Relaxed structures: GdTeSe2O

Shear strain was applied to GdTeSe2O between [100] and [001]. The strain is the decrease of the right angle between them, in hundredths of a radian. Indices refer to the conventional cell of the ordered crystal (P4/nmm). Only the atoms relaxed in the strained cells.

GdTeSe2O (P4/nmm), +1.2% shear strain between [100] and [001], spin-polarized, relaxed in PBEsol:
{"group": "P2_1/m", "cell": {"a": 4.019, "b": 4.019, "c": 13.526, "beta": 90.69}, "sites": [["Gd", "2e", 0.2469, 0.75, 0.9179], ["O", "2e", 0.2501, 0.25, 0], ["Se", "2e", 0.2472, 0.75, 0.6096], ["Se", "2e", 0.2537, 0.75, 0.1892], ["Te", "2e", 0.2526, 0.75, 0.3795]]}

GdTeSe2O (P4/nmm), +1.2% shear strain between [100] and [001], spin-polarized, relaxed in HSE06:
{"group": "P2_1/m", "cell": {"a": 4.036, "b": 4.036, "c": 13.774, "beta": 90.69}, "sites": [["Gd", "2e", 0.247, 0.75, 0.9187], ["O", "2e", 0.2501, 0.25, 0], ["Se", "2e", 0.2464, 0.75, 0.6123], ["Se", "2e", 0.253, 0.75, 0.1909], ["Te", "2e", 0.2533, 0.75, 0.3754]]}

GdTeSe2O (P4/nmm), +2.4% shear strain between [100] and [001], spin-polarized, relaxed in PBEsol:
{"group": "P2_1/m", "cell": {"a": 4.019, "b": 4.019, "c": 13.527, "beta": 91.38}, "sites": [["Gd", "2e", 0.2437, 0.75, 0.9179], ["O", "2e", 0.2502, 0.25, 0], ["Se", "2e", 0.2443, 0.75, 0.6096], ["Se", "2e", 0.2573, 0.75, 0.1892], ["Te", "2e", 0.2551, 0.75, 0.3795]]}

GdTeSe2O (P4/nmm), +2.4% shear strain between [100] and [001], spin-polarized, relaxed in HSE06:
{"group": "P2_1/m", "cell": {"a": 4.036, "b": 4.036, "c": 13.775, "beta": 91.38}, "sites": [["Gd", "2e", 0.244, 0.75, 0.9187], ["O", "2e", 0.2501, 0.25, 0], ["Se", "2e", 0.2427, 0.75, 0.6122], ["Se", "2e", 0.2559, 0.75, 0.191], ["Te", "2e", 0.2566, 0.75, 0.3754]]}

GdTeSe2O (P4/nmm), +3.6% shear strain between [100] and [001], spin-polarized, relaxed in PBEsol:
{"group": "P2_1/m", "cell": {"a": 4.02, "b": 4.019, "c": 13.528, "beta": 92.06}, "sites": [["Gd", "2e", 0.2406, 0.75, 0.9179], ["O", "2e", 0.2503, 0.25, 0], ["Se", "2e", 0.2416, 0.75, 0.6095], ["Se", "2e", 0.2608, 0.75, 0.1893], ["Te", "2e", 0.2576, 0.75, 0.3796]]}

GdTeSe2O (P4/nmm), +3.6% shear strain between [100] and [001], spin-polarized, relaxed in r2SCAN:
{"group": "P2_1/m", "cell": {"a": 4.053, "b": 4.053, "c": 13.757, "beta": 92.06}, "sites": [["Gd", "2e", 0.2408, 0.75, 0.9187], ["O", "2e", 0.2502, 0.25, 0.0001], ["Se", "2e", 0.2391, 0.75, 0.6123], ["Se", "2e", 0.2594, 0.75, 0.1897], ["Te", "2e", 0.26, 0.75, 0.3758]]}

GdTeSe2O (P4/nmm), +3.6% shear strain between [100] and [001], spin-polarized, relaxed in HSE06:
{"group": "P2_1/m", "cell": {"a": 4.036, "b": 4.036, "c": 13.776, "beta": 92.06}, "sites": [["Gd", "2e", 0.2407, 0.75, 0.9187], ["O", "2e", 0.2502, 0.25, 0.0001], ["Se", "2e", 0.2387, 0.75, 0.612], ["Se", "2e", 0.259, 0.75, 0.1912], ["Te", "2e", 0.2604, 0.75, 0.3758]]}
